Relaxed structures: Sc6NiZn5

One point defect at a time was put into Sc6NiZn5: Sc vacancy (next to 1 Ni, 6 Sc and 7 Zn); Zn-on-Sc antisite (next to 1 Ni, 6 Sc and 7 Zn). The perfect cell has 36 atoms. Its lattice was held, and the atoms relaxed.

A neutral Sc vacancy (next to 1 Ni, 6 Sc and 7 Zn) in Sc6NiZn5 (Cmmm), 36-atom cell, relaxed in r2SCAN:
35
Lattice="-4.6711 0 6.5959 2.3355 -6.9929 6.5959 2.3355 6.9929 6.5959" pbc="T T T"
Sc 0.167 -0.101 1.546
Zn 0.035 2.31 3.283
Zn -2.287 -0.011 3.371
Sc 0.019 -0.036 5
Ni -2.335 0.254 6.384
Zn -0.03 2.377 6.58
Zn -0.161 -2.462 6.799
Sc 0.059 -4.839 8.206
Sc -0.09 -0.022 8.16
Sc 2.294 2.219 8.199
Sc -2.314 2.265 8.231
Sc 0.037 4.775 8.217
Sc 2.28 -2.257 8.253
Zn -2.343 -4.444 9.745
Zn -0.216 -2.36 9.746
Zn 2.451 4.594 9.795
Zn -2.306 -0.132 9.921
Zn 2.294 0.004 9.922
Zn 0.008 2.375 9.887
Zn -2.318 4.626 9.864
Sc -0.018 -4.655 11.526
Sc 2.331 -2.283 11.564
Sc 0.005 -0.007 11.618
Sc -2.291 2.229 11.588
Sc 2.329 2.301 11.598
Sc 0.003 4.756 11.644
Sc -2.385 -2.284 11.665
Ni 2.346 -0.05 13.092
Zn -2.273 -4.659 13.245
Ni -2.312 -0.024 13.191
Zn -2.303 4.525 13.239
Zn -0.004 -2.371 13.27
Zn 0.008 2.578 13.376
Sc -0.012 0.037 14.791
Sc -0.012 0.029 18.154

A neutral Sc vacancy (next to 1 Ni, 6 Sc and 7 Zn) in Sc6NiZn5 (Cmmm), 36-atom cell, relaxed in PBEsol:
35
Lattice="-4.6305 0 6.5386 2.3152 -6.9324 6.5386 2.3152 6.9324 6.5386" pbc="T T T"
Sc 0.162 -0.101 1.524
Zn -2.263 -0.01 3.336
Zn 0.038 2.287 3.257
Sc 0.019 -0.035 4.953
Ni -2.31 0.242 6.33
Zn -0.032 2.367 6.513
Zn -0.187 -2.442 6.757
Sc 0.06 -4.801 8.135
Sc -0.076 -0.014 8.083
Sc 2.268 2.197 8.126
Sc 0.04 4.734 8.141
Sc 2.254 -2.242 8.193
Sc -2.29 2.237 8.161
Zn -2.327 -4.38 9.653
Zn -0.244 -2.334 9.657
Zn 2.45 4.552 9.701
Zn -2.283 -0.164 9.81
Zn 2.273 0.008 9.838
Zn 0.01 2.356 9.803
Zn -2.296 4.579 9.782
Sc -0.019 -4.612 11.421
Sc 2.311 -2.261 11.463
Sc 0.005 -0.007 11.522
Sc -2.267 2.194 11.486
Sc 2.308 2.285 11.505
Sc 0.011 4.714 11.525
Sc -2.376 -2.261 11.587
Ni 2.33 -0.047 12.978
Zn -2.249 -4.612 13.133
Ni -2.29 -0.03 13.098
Zn -2.266 4.477 13.116
Zn -0.008 -2.36 13.158
Zn 0.004 2.587 13.275
Sc -0.013 0.038 14.665
Sc -0.009 0.035 17.989

A neutral Zn-on-Sc antisite (next to 1 Ni, 6 Sc and 7 Zn) in Sc6NiZn5 (Cmmm), 36-atom cell, relaxed in r2SCAN:
36
Lattice="-4.6711 0 6.5959 2.3355 -6.9929 6.5959 2.3355 6.9929 6.5959" pbc="T T T"
Sc 0.078 -0.056 1.56
Zn -2.286 -0.013 3.311
Sc 0.01 0.002 5.016
Ni -2.332 0.089 6.52
Zn 2.344 -4.64 6.645
Ni 2.323 -0.036 6.609
Zn 0.011 2.363 6.616
Zn -0.078 -2.413 6.71
Sc -0.012 -4.744 8.227
Sc 2.348 -2.264 8.226
Zn -2.349 -2.211 8.216
Sc -0.065 -0.032 8.189
Sc -2.325 2.291 8.216
Sc 2.345 2.262 8.204
Sc -0.016 4.748 8.19
Zn -2.344 -4.53 9.829
Zn 2.378 4.618 9.822
Zn 2.328 -4.668 9.864
Zn -0.081 -2.351 9.863
Zn -2.33 -0.092 9.867
Zn 2.282 0.002 9.903
Zn 0.022 2.374 9.863
Zn -2.302 4.622 9.898
Sc -2.323 2.215 11.545
Sc 0.001 -4.73 11.593
Sc -2.391 -2.281 11.593
Sc 2.348 -2.285 11.567
Sc 2.332 2.261 11.594
Sc 0.032 4.738 11.62
Sc 0.001 0.039 11.656
Ni 2.367 -0.025 13.132
Zn -0.02 -2.371 13.187
Zn -2.274 4.574 13.213
Zn -0.003 2.509 13.285
Sc -0.009 0.001 14.797
Sc -0.007 0.033 18.139

A neutral Zn-on-Sc antisite (next to 1 Ni, 6 Sc and 7 Zn) in Sc6NiZn5 (Cmmm), 36-atom cell, relaxed in PBEsol:
36
Lattice="-4.6305 0 6.5386 2.3152 -6.9324 6.5386 2.3152 6.9324 6.5386" pbc="T T T"
Sc 0.076 -0.056 1.543
Zn -2.265 -0.013 3.283
Sc 0.008 0.002 4.975
Ni -2.312 0.09 6.466
Zn 2.325 -4.59 6.583
Zn -0.073 -2.397 6.649
Ni 2.304 -0.036 6.561
Zn 0.012 2.353 6.556
Zn -2.331 -2.195 8.142
Sc -0.063 -0.03 8.117
Sc 2.325 2.244 8.134
Sc -2.304 2.27 8.145
Sc -0.019 4.709 8.119
Sc -0.012 -4.705 8.155
Sc 2.332 -2.245 8.156
Zn -2.323 -4.491 9.748
Zn 2.352 4.578 9.742
Zn 2.308 -4.627 9.781
Zn -0.076 -2.331 9.782
Zn -2.311 -0.09 9.775
Zn 2.261 0.001 9.816
Zn 0.022 2.36 9.782
Zn -2.28 4.577 9.819
Sc -2.303 2.19 11.444
Sc 0.002 -4.69 11.491
Sc -2.372 -2.257 11.491
Sc 2.327 -2.265 11.464
Sc 2.312 2.239 11.494
Sc 0.033 4.699 11.521
Sc 0.001 0.039 11.557
Ni 2.344 -0.023 13.017
Zn -0.021 -2.358 13.065
Zn -2.26 4.527 13.091
Zn -0.005 2.489 13.165
Sc -0.009 -0.002 14.669
Sc -0.006 0.034 17.981
